Computed properties of BaPbBr (R-3m)

This crystal was built from BaPbI (R-3m) by replacing I by Br.

VASP relaxed the cell in r2SCAN+D3(BJ), with PBE PAW potentials (Br, Ba_sv_GW, Pb_d), a 520 eV cutoff, Gaussian smearing of 0.02 eV. A copy was also relaxed with the hybrid HSE06+D3(BJ) (VASP), rev-vdW-DF2 (VASP) and the machine-learned potential SevenNet-0+D3(BJ).

Computing times, on virtual CPUs of a shared AMD EPYC server
Method | k-points | One run
r2SCAN+D3(BJ) (VASP) | 6×6×6 | 5.3 min on 1 CPU
rev-vdW-DF2 (VASP) | 6×6×6 | 2.6 min on 2 CPUs
r2SCAN (VASP) | 6×6×6 | 6.9 min on 1 CPU
HSE06+D3(BJ) (VASP) | 3×3×3 | 2 min on 16 CPUs
SevenNet-0+D3(BJ) | n/a | under 1 s on 1 CPU
One run is the wall time to compute the 6-atom cell from scratch, at fixed geometry with those k-points, plus any analysis of its bands, orbitals and charges, which differs between methods. Semilocal runs correct the energies, forces and stresses of HSE06+D3(BJ) (VASP) for a coarse k-mesh, and a single run's time leaves them out.

The formation energy's elemental references include the Br2 molecule. HSE06+D3(BJ) (VASP): In tests on layered crystals, this functional made a layer's own lattice about 1% too small, and put the layers about 3% too close.

The crystal is trigonal (R-3m). Its primitive cell in POSCAR format:
BaPbBr
1.0
5.0284 0 0
-2.5142 -4.3547 0
0 2.9031 -10.253
Br Ba Pb
2 2 2
Direct
0.7978 0.5955 0.3933
0.2022 0.4045 0.6067
0.9131 0.8262 0.7393
0.0869 0.1738 0.2607
0.6466 0.2933 0.9399
0.3534 0.7067 0.0601

Property | r2SCAN+D3(BJ) | HSE06+D3(BJ) | rev-vdW-DF2 | SevenNet-0+D3(BJ)
Formation energy (eV/atom) | −1.642 | −1.583 | −1.463 | −1.458
Volume per atom (Å³) | 37.42 | 35.80 | 37.42 | 37.49
Bulk modulus (GPa) | 30 | n/a | 28 | 27
Shear modulus (GPa) | 13 | n/a | 12 | 4
Highest TO phonon at Γ (cm⁻¹) | n/a | n/a | 122 | 118

It has no band gap in r2SCAN+D3(BJ). It has none in HSE06+D3(BJ) either.

At 0 K, rev-vdW-DF2 finds no imaginary vibration at the zone centre, though SevenNet-0+D3(BJ) finds a vibration that is very soft or unstable.